Relaxed structures: CdHg3STe3

In CdHg3STe3, a fraction x of the Hg atoms was replaced by Zn. Every composition used one cell of 16 atoms with 6 of these sites, and the atoms and the lattice relaxed.

CdHg3STe3 (Pmm2), relaxed in SOGGA11 (VASP):
{"group": "Pmm2", "cell": {"a": 4.654, "b": 9.342, "c": 6.61}, "sites": [["Cd", "1a", 0, 0, 0.9636], ["Hg", "1b", 0, 0.5, 0.0108], ["Hg", "2h", 0.5, 0.2333, 0.5122], ["S", "1c", 0.5, 0, 0.7521], ["Te", "1d", 0.5, 0.5, 0.7501], ["Te", "2g", 0, 0.2403, 0.2495]]}

Cd2ZnHg5S2Te6 (Cm), relaxed in PBEsol (VASP):
{"group": "Cm", "cell": {"a": 12.55, "b": 8.9, "c": 8.901, "beta": 90.12}, "sites": [["Cd", "4b", 0.2727, 0.2482, 0.0071], ["Hg", "2a", 0.4897, 0.5, 0.7691], ["Hg", "2a", 0.4971, 0.5, 0.2367], ["Hg", "2a", 0.4973, 0, 0.7627], ["Hg", "4b", 0.2412, 0.2468, 0.4952], ["S", "2a", 0.3726, 0.5, 0.0039], ["S", "2a", 0.3803, 0, 0.012], ["Te", "2a", 0.3739, 0.5, 0.5005], ["Te", "2a", 0.3808, 0, 0.486], ["Te", "4b", 0.1173, 0.2637, 0.2354], ["Te", "4b", 0.1285, 0.246, 0.764], ["Zn", "2a", 0.489, 0, 0.2257]]}

Cd2ZnHg5S2Te6 (Cm), relaxed in SOGGA11 (VASP):
{"group": "Cm", "cell": {"a": 13.064, "b": 9.233, "c": 9.253, "beta": 90.19}, "sites": [["Cd", "4b", 0.2687, 0.248, 0.0077], ["Hg", "2a", 0.0036, 0.5, 0.761], ["Hg", "2a", 0.4885, 0.5, 0.7695], ["Hg", "2a", 0.4976, 0.5, 0.2362], ["Hg", "4b", 0.2445, 0.2474, 0.4944], ["S", "2a", 0.3727, 0.5, 0.0033], ["S", "2a", 0.3806, 0, 0.0131], ["Te", "2a", 0.3742, 0.5, 0.5006], ["Te", "2a", 0.3804, 0, 0.4857], ["Te", "4b", 0.1161, 0.264, 0.2395], ["Te", "4b", 0.1281, 0.2441, 0.7602], ["Zn", "2a", 0.4875, 0, 0.227]]}

Cd2Zn3Hg3S2Te6 (C2), relaxed in PBEsol (VASP):
{"group": "C2", "cell": {"a": 8.774, "b": 12.263, "c": 8.729, "beta": 90.07}, "sites": [["Cd", "2a", 0, 0.4754, 0], ["Cd", "2a", 0, 0.9793, 0], ["Hg", "2b", 0, 0.5079, 0.5], ["Hg", "4c", 0.248, 0.2509, 0.2441], ["S", "4c", 0.2495, 0.3688, 0.9907], ["Te", "4c", 0.0158, 0.6307, 0.2342], ["Te", "4c", 0.0167, 0.1253, 0.7504], ["Te", "4c", 0.2387, 0.8778, 0.4846], ["Zn", "2b", 0, 0.0071, 0.5], ["Zn", "4c", 0.249, 0.2617, 0.772]]}

Cd2Zn5HgS2Te6 (Amm2), relaxed in PBEsol (VASP):
{"group": "Amm2", "cell": {"a": 8.527, "b": 8.609, "c": 12.108}, "sites": [["Cd", "2a", 0, 0, 0.0202], ["Cd", "2a", 0, 0, 0.5232], ["Hg", "2b", 0.5, 0, 0.4947], ["S", "4d", 0, 0.2491, 0.6369], ["Te", "4c", 0.235, 0, 0.3637], ["Te", "4c", 0.2493, 0, 0.8689], ["Te", "4e", 0.5, 0.2382, 0.1288], ["Zn", "2b", 0.5, 0, 0.9935], ["Zn", "8f", 0.2315, 0.2489, 0.7429]]}

CdZn3STe3 (Pmm2), relaxed in r2SCAN (VASP):
{"group": "Pmm2", "cell": {"a": 4.297, "b": 8.501, "c": 6.059}, "sites": [["Cd", "1a", 0, 0, 0.9565], ["S", "1c", 0.5, 0, 0.7204], ["Te", "1d", 0.5, 0.5, 0.7586], ["Te", "2g", 0, 0.249, 0.2621], ["Zn", "1b", 0, 0.5, 0.0129], ["Zn", "2h", 0.5, 0.2356, 0.5137]]}

CdZn3STe3 (Pmm2), relaxed in PBEsol (VASP):
{"group": "Pmm2", "cell": {"a": 4.264, "b": 8.449, "c": 6.005}, "sites": [["Cd", "1a", 0, 0, 0.9571], ["S", "1c", 0.5, 0, 0.7219], ["Te", "1d", 0.5, 0.5, 0.7574], ["Te", "2g", 0, 0.2489, 0.2618], ["Zn", "1b", 0, 0.5, 0.012], ["Zn", "2h", 0.5, 0.2352, 0.514]]}
